YAlBN3 (P3m1)

YAlBN3 was derived from GaAlBN3 (P3m1; itself made from BN by substitution) by replacing Ga by Y.

Method
VASP relaxed the cell in rev-vdW-DF2, with PBE PAW potentials (B, N, Al, Y_sv), a 520 eV cutoff, Gaussian smearing of 0.02 eV. That geometry also served for r2SCAN+rVV10 (VASP).

Computing times, on virtual CPUs of a shared server
Method | k-points | One run
rev-vdW-DF2 (VASP) | 9×9×2 | 2.6 min on 1 CPU
r2SCAN+rVV10 (VASP) | 9×9×2 | 11 min on 2 CPUs
One run is the wall time to compute the 12-atom cell from scratch, at fixed geometry with those k-points, plus any analysis of its bands, orbitals and charges, which differs between methods.

A machine-learned potential finds that this structure, once disturbed, distorts and gains at least 545 meV per atom.

Structure
The crystal is trigonal (P3m1). Its primitive cell in POSCAR format:
YAlBN3
1.0
3.0701 0 0
-1.535 2.6588 0
0 0 15.6825
B N Al Y
2 6 2 2
Direct
0 0 0.9695
0.3333 0.6667 0.8237
0.3333 0.6667 0.0007
0.6667 0.3333 0.1695
0.3333 0.6667 0.3664
0.6667 0.3333 0.532
0.3333 0.6667 0.7298
0.6667 0.3333 0.8591
0.3333 0.6667 0.1211
0.3333 0.6667 0.4831
0 0 0.2916
0 0 0.6535

Y has 3 N at 2.12 to 2.14 Å; Al has 4 N at 1.83 to 1.93 Å.

Properties
Property | Method and value
Band gap (eV) | rev-vdW-DF2 gives 0.32, r2SCAN+rVV10 gives 0.46
Formation energy (eV/atom) | rev-vdW-DF2 gives −0.677
Volume per atom (Å³) | rev-vdW-DF2 gives 10.67
Harmonic-mean electron mass (m_e) | rev-vdW-DF2 gives 0.606
Harmonic-mean hole mass (m_e) | rev-vdW-DF2 gives 2.29

In rev-vdW-DF2 the gap is indirect; the valence edge is mainly N p.